Crystal record: LaAlSe2 (Cm)

This crystal was derived from LaGaSe2 (Cm) by replacing Ga by Al.

Method
PBEsol: plane-wave DFT (VASP), gave the structure
HSE06: hybrid DFT (VASP), at the PBEsol geometry
PET-OMat-S: machine-learned potential, relaxed for itself
PBE0: hybrid DFT (VASP), relaxed for itself

Computing times, on virtual CPUs of a shared Intel Xeon server
Method | k-points | One run
PBEsol (VASP) | 6×6×7 | 4.9 min on 1 CPU
HSE06 (VASP) | 6×6×6 | 18 min on 16 CPUs
PBE0 (VASP) | 3×3×3 | 6 min on 16 CPUs
PET-OMat-S | n/a | under 1 s on 1 CPU
One run is the wall time to compute the 8-atom cell from scratch, at fixed geometry with those k-points, plus any analysis of its bands, orbitals and charges, which differs between methods. HSE06 (VASP) takes its exact exchange from every second k-point along each axis. Semilocal runs correct the energies, forces and stresses of PBE0 (VASP) for a coarse k-mesh, and a single run's time leaves them out.

The PBE0 k-mesh misses a band edge, which was reached by a step of 0.45 eV along the PBEsol bands. PBE0 is a global hybrid on PBE. PBE0 typically makes a semiconductor's gap 0.5 eV too wide.

Properties
Band gap (eV): PBEsol gives 0.14, HSE06 gives 0.68, PBE0 gives 1.39
Formation energy (eV/atom): PBEsol gives −1.393, PET-OMat-S gives −1.378
Volume per atom (Å³): PBEsol gives 23.93, PET-OMat-S gives 25.19, PBE0 gives 24.74
Bulk modulus (GPa): PET-OMat-S gives 52

Stability
At 0 K, PET-OMat-S finds no imaginary vibration in a supercell of 64 atoms.

Structure
The crystal is monoclinic (Cm). Its primitive cell in JSON:
{"lattice_angstrom": [[4.1308, -4.209, -0.0021], [4.1308, 4.209, -0.0021], [-2.0729, 0.0, 5.5072]], "species": ["Al", "Al", "Se", "Se", "Se", "Se", "La", "La"], "fractional": [[0.0597, 0.0597, 0.4262], [0.6582, 0.6582, 0.4219], [0.2175, 0.2175, 0.8633], [0.7133, 0.7133, 0.8585], [0.097, 0.6162, 0.4228], [0.6162, 0.097, 0.4228], [0.7518, 0.2481, 0.9982], [0.2481, 0.7518, 0.9982]]}